Relaxed structures: FeCo2

Films of FeCo2 with (001) faces were cut to different thicknesses. Each has the bulk's composition, and bare surfaces. The in-plane lattice was held at the bulk's, and all atoms relaxed.

The (001) surface of FeCo2 (I4/mmm), 5.3 Å film, spin-polarized, relaxed in PBEsol (Quantum ESPRESSO):
3
Lattice="2.462 0 0 0 2.462 0 0 0 16.65" pbc="T T F"
Co 1.231 1.231 6.579
Fe 0 0 8.325
Co 1.231 1.231 10.071

The (001) surface of FeCo2 (I4/mmm), 10.6 Å film, spin-polarized, relaxed in PBEsol (Quantum ESPRESSO):
6
Lattice="2.462 0 0 0 2.462 0 0 0 21.9641" pbc="T T F"
Co 1.231 1.231 6.582
Fe 0 0 8.339
Co 1.231 1.231 10.139
Co 0 0 11.826
Fe 1.231 1.231 13.625
Co 0 0 15.383

The (001) surface of FeCo2 (I4/mmm), 15.9 Å film, spin-polarized, relaxed in PBEsol (Quantum ESPRESSO):
9
Lattice="2.462 0 0 0 2.462 0 0 0 27.2783" pbc="T T F"
Co 1.231 1.231 6.582
Fe 0 0 8.342
Co 1.231 1.231 10.146
Co 0 0 11.819
Fe 1.231 1.231 13.639
Co 0 0 15.459
Co 1.231 1.231 17.133
Fe 0 0 18.936
Co 1.231 1.231 20.696

The (001) surface of FeCo2 (I4/mmm), 21.3 Å film, spin-polarized, relaxed in PBEsol (Quantum ESPRESSO):
12
Lattice="2.462 0 0 0 2.462 0 0 0 32.5925" pbc="T T F"
Co 1.231 1.231 6.592
Fe 0 0 8.348
Co 1.231 1.231 10.149
Co 0 0 11.822
Fe 1.231 1.231 13.643
Co 0 0 15.464
Co 1.231 1.231 17.129
Fe 0 0 18.95
Co 1.231 1.231 20.771
Co 0 0 22.443
Fe 1.231 1.231 24.244
Co 0 0 26
